Computed properties of YAuTe2 (R-3m)

This crystal was derived from YAuSe2 (C2/m) by replacing Se by Te.

Method
Quantum ESPRESSO relaxed the cell in PBEsol, with GBRV 1.5 ultrasoft PBEsol pseudopotentials, cutoffs of 40 Ry for the orbitals and 320 Ry for the density, and Gaussian smearing of 0.02 eV. That geometry also served for G0W0@PBEsol (VASP).

Computing times, on virtual CPUs of a shared Intel Xeon server
Method | k-points | One run
PBEsol (Quantum ESPRESSO) | 9×9×4 | 2.9 min on 2 CPUs
r2SCAN (VASP) | 9×9×4 | not given
mTASK (VASP) | 9×9×4 | not given
HSE06 (VASP) | 4×4×2 | not given
G0W0@PBEsol (VASP) | 4×4×4 | not given
evGW0@PBEsol (VASP) | 3×3×3 | not given
One run is the wall time to compute the 4-atom cell from scratch, at fixed geometry with those k-points, plus any analysis of its bands, orbitals and charges, which differs between methods. Semilocal runs correct the energies, forces and stresses of HSE06 (VASP) for a coarse k-mesh, and a single run's time leaves them out.

The G0W0@PBEsol gap is rough, as its basis and k-mesh aren't fully converged. Spin-orbit coupling is left out of the gap, though the crystal holds Te. A mobility here is the drift mobility that phonons alone allow, with no impurities, defects or alloy disorder; a Hall mobility can be 0.6 to 2 times that. It is from the Boltzmann equation at the PBEsol geometry, with bands fitted to a separate HSE06 run and spin–orbit coupling added. The phonons and couplings are PBEsol's, as the program for them takes no meta-GGA. The phonons are adjusted to match the speeds of sound and zone-centre vibrations of PBEsol (Quantum ESPRESSO), and PBEsol's permittivity is lowered by a rule tuned to measured ones. In tests with r2SCAN the mobility was 0.7 to 1.2 times the highest measured one for the purest crystals (Si, Ge, GaAs and InP). Across 33 crystals this ratio was typically 1.3, as it was with PBEsol, and between 0.8 and 5 in four cases out of five. A change of under about 10% can be numerical. For electrons, two kinds of valley lie so close in energy that HSE06's usual error could change the mobility greatly.

Structure
{"space_group": "R-3m (No. 166, hexagonal axes)", "abc_angstrom": [4.46, 4.46, 25.167], "angles": [90, 90, 120], "sites": [["Te", "6c", 0, 0, 0.398], ["Y", "3a", 0, 0, 0], ["Au", "3b", 0, 0, 0.5]]}

Properties
Method | Band gap (eV) | Formation energy (eV/atom) | Volume per atom (Å³) | Electron mobility at 300 K (mean over directions), in cm²/(V s)
PBEsol | 0.57 | −0.697 | 36.12 | 30.2
G0W0@PBEsol | 1.53 | n/a | n/a | n/a

In PBEsol the gap is indirect; the valence edge is mainly Te p; the conduction edge is mainly Y d and Au s. The self-consistent evGW0@PBEsol in the program VASP gives a band gap of 1.68 eV. The hybrid HSE06 in the program VASP disagrees on the formation energy, giving −1.033 eV/atom. r2SCAN in the program VASP disagrees on the formation energy, giving −0.980 eV/atom. The hybrid DSH in the program VASP has no result, as it needs a permittivity, and no sound one was reached.

Stability
At 0 K, PBEsol finds no imaginary vibration at the zone centre, though the machine-learned potential PET-OMAD-S finds a vibration that is very soft or unstable.